Relaxed structures: Si3N4

Biaxial strain was applied to Si3N4 in the (001) plane. Positive strain is tensile. The atoms and the rest of the lattice relaxed, so that the only stress is the imposed one.

Si3N4 (Fd-3m), relaxed in r2SCAN+D3(BJ) (VASP):
{"group": "Fd-3m", "origin": 2, "cell": {"a": 7.708}, "sites": [["N", "32e", 0.0073, 0.0073, 0.2427], ["Si", "8b", 0.125, 0.125, 0.625], ["Si", "16c", 0, 0, 0]]}

Si3N4 (Fd-3m), -1.5% biaxial strain in the (001) plane, relaxed in r2SCAN (our DFT code):
{"group": "I4_1/amd", "origin": 2, "cell": {"a": 5.384, "c": 7.813}, "sites": [["N", "16h", 0, 0.0134, 0.7585], ["Si", "4b", 0, 0.25, 0.375], ["Si", "8c", 0, 0, 0]]}

Si3N4 (Fd-3m), -1.5% biaxial strain in the (001) plane, relaxed in PBEsol (our DFT code):
{"group": "I4_1/amd", "origin": 2, "cell": {"a": 5.393, "c": 7.828}, "sites": [["N", "16h", 0, 0.0133, 0.7587], ["Si", "4b", 0, 0.25, 0.375], ["Si", "8c", 0, 0, 0]]}

Si3N4 (Fd-3m), -1.5% biaxial strain in the (001) plane, relaxed in r2SCAN+D3(BJ) (VASP):
{"group": "I4_1/amd", "origin": 2, "cell": {"a": 5.369, "c": 7.79}, "sites": [["N", "16h", 0, 0.0132, 0.7584], ["Si", "4b", 0, 0.25, 0.375], ["Si", "8c", 0, 0, 0]]}

Si3N4 (Fd-3m), -0.75% biaxial strain in the (001) plane, relaxed in r2SCAN (our DFT code):
{"group": "I4_1/amd", "origin": 2, "cell": {"a": 5.425, "c": 7.771}, "sites": [["N", "16h", 0, 0.0142, 0.7579], ["Si", "4b", 0, 0.25, 0.375], ["Si", "8c", 0, 0, 0]]}

Si3N4 (Fd-3m), -0.75% biaxial strain in the (001) plane, relaxed in PBEsol (our DFT code):
{"group": "I4_1/amd", "origin": 2, "cell": {"a": 5.435, "c": 7.786}, "sites": [["N", "16h", 0, 0.0141, 0.7581], ["Si", "4b", 0, 0.25, 0.375], ["Si", "8c", 0, 0, 0]]}

Si3N4 (Fd-3m), -0.75% biaxial strain in the (001) plane, relaxed in r2SCAN+D3(BJ) (VASP):
{"group": "I4_1/amd", "origin": 2, "cell": {"a": 5.41, "c": 7.749}, "sites": [["N", "16h", 0, 0.014, 0.7579], ["Si", "4b", 0, 0.25, 0.375], ["Si", "8c", 0, 0, 0]]}

Si3N4 (Fd-3m), +0.75% biaxial strain in the (001) plane, relaxed in r2SCAN (our DFT code):
{"group": "I4_1/amd", "origin": 2, "cell": {"a": 5.507, "c": 7.689}, "sites": [["N", "16h", 0, 0.0155, 0.7569], ["Si", "4b", 0, 0.25, 0.375], ["Si", "8c", 0, 0, 0]]}

Si3N4 (Fd-3m), +0.75% biaxial strain in the (001) plane, relaxed in PBEsol (our DFT code):
{"group": "I4_1/amd", "origin": 2, "cell": {"a": 5.517, "c": 7.701}, "sites": [["N", "16h", 0, 0.0157, 0.7568], ["Si", "4b", 0, 0.25, 0.375], ["Si", "8c", 0, 0, 0]]}

Si3N4 (Fd-3m), +0.75% biaxial strain in the (001) plane, relaxed in r2SCAN+D3(BJ) (VASP):
{"group": "I4_1/amd", "origin": 2, "cell": {"a": 5.491, "c": 7.668}, "sites": [["N", "16h", 0, 0.0154, 0.7568], ["Si", "4b", 0, 0.25, 0.375], ["Si", "8c", 0, 0, 0]]}

Si3N4 (Fd-3m), +1.5% biaxial strain in the (001) plane, relaxed in r2SCAN (our DFT code):
{"group": "I4_1/amd", "origin": 2, "cell": {"a": 5.548, "c": 7.649}, "sites": [["N", "16h", 0, 0.0161, 0.7564], ["Si", "4b", 0, 0.25, 0.375], ["Si", "8c", 0, 0, 0]]}

Si3N4 (Fd-3m), +1.5% biaxial strain in the (001) plane, relaxed in PBEsol (our DFT code):
{"group": "I4_1/amd", "origin": 2, "cell": {"a": 5.558, "c": 7.66}, "sites": [["N", "16h", 0, 0.0164, 0.7562], ["Si", "4b", 0, 0.25, 0.375], ["Si", "8c", 0, 0, 0]]}

Si3N4 (Fd-3m), +1.5% biaxial strain in the (001) plane, relaxed in LDA (Quantum ESPRESSO):
{"group": "I4_1/amd", "origin": 2, "cell": {"a": 5.513, "c": 7.599}, "sites": [["N", "16h", 0, 0.0162, 0.7562], ["Si", "4b", 0, 0.25, 0.375], ["Si", "8c", 0, 0, 0]]}

Si3N4 (Fd-3m), +1.5% biaxial strain in the (001) plane, relaxed in r2SCAN+D3(BJ) (VASP):
{"group": "I4_1/amd", "origin": 2, "cell": {"a": 5.532, "c": 7.627}, "sites": [["N", "16h", 0, 0.016, 0.7563], ["Si", "4b", 0, 0.25, 0.375], ["Si", "8c", 0, 0, 0]]}

Si3N4 (Fd-3m), +1.5% biaxial strain in the (001) plane, other dimensions held, relaxed in r2SCAN (our DFT code):
{"group": "I4_1/amd", "origin": 2, "cell": {"a": 5.548, "c": 7.73}, "sites": [["N", "16h", 0, 0.0158, 0.757], ["Si", "4b", 0, 0.25, 0.375], ["Si", "8c", 0, 0, 0]]}

Si3N4 (Fd-3m), +1.5% biaxial strain in the (001) plane, other dimensions held, relaxed in PBEsol (our DFT code):
{"group": "I4_1/amd", "origin": 2, "cell": {"a": 5.558, "c": 7.744}, "sites": [["N", "16h", 0, 0.0159, 0.7569], ["Si", "4b", 0, 0.25, 0.375], ["Si", "8c", 0, 0, 0]]}

Si3N4 (Fd-3m), +1.5% biaxial strain in the (001) plane, other dimensions held, relaxed in r2SCAN+D3(BJ) (VASP):
{"group": "I4_1/amd", "origin": 2, "cell": {"a": 5.532, "c": 7.708}, "sites": [["N", "16h", 0, 0.0156, 0.7569], ["Si", "4b", 0, 0.25, 0.375], ["Si", "8c", 0, 0, 0]]}
